Crystal record: LaScRu (P4/nmm)

The starting structure is a calculated one from the Alexandria database (agm005700827).

Structure relaxed by r2SCAN in a DFT program. Relaxed separately: PBEsol.

Computing times, on virtual CPUs of a shared AMD EPYC server
Method | k-points | One run
r2SCAN | 9×9×6 | 49 s on 1 CPU
PBEsol | 9×9×6 | 33 s on 1 CPU
r2SCAN+SOC | 9×9×6 | 1.9 min on 2 CPUs
HSE06 | 7×7×5 | 54 s on 4 CPUs
One run is the wall time to compute the 6-atom cell from scratch, at fixed geometry with those k-points, plus any analysis of its bands, orbitals and charges, which differs between methods.

The plasma energy is the unscreened one, from the bands' slopes on the Fermi surface, which was sampled on a fine grid of its own, and not on the k-mesh. It is not the plasmon's energy, which is shifted by transitions between bands. Among metals that have been measured, Drude fits to optical data mostly come within 10% of such values for simple and noble metals. They are up to about 40% lower for transition metals and their compounds, and lower still for strongly correlated ones. The mean over directions is a root mean square. The resistivity is only the part that phonons cause in a perfect, ordered crystal, by the Boltzmann equation with harmonic phonons and no thermal expansion. In tests, half of 74 compounds measured 1.1 to 2 times r2SCAN's value, or 1.2 to 2.1 times PBEsol's, in part from their defects. A quarter measured more, carbides often several times as much, and a few about a third less than was computed. The mean over directions is the inverse of the mean conductivity, and is near a polycrystal's value.

The crystal is tetragonal (P4/nmm). Its primitive cell in POSCAR format:
LaScRu
1.0
4.6793 0 0
0 4.6793 0
0 0 6.417
Sc Ru La
2 2 2
Direct
0 0 0
0.5 0.5 0
0.5 0 0.764
0 0.5 0.236
0.5 0 0.3856
0 0.5 0.6145

Method | Formation energy (eV/atom) | Volume per atom (Å³) | Resistivity from phonons at 300 K (mean over directions), in μΩ cm | Drude plasma energy (mean over directions), in eV
r2SCAN | −0.403 | 23.42 | n/a | 2.85
PBEsol | −0.321 | 22.48 | 51.0 | 2.94

It has no band gap in r2SCAN. It has none in HSE06 either.

At 0 K, PBEsol finds no imaginary vibration in a supercell of 108 atoms.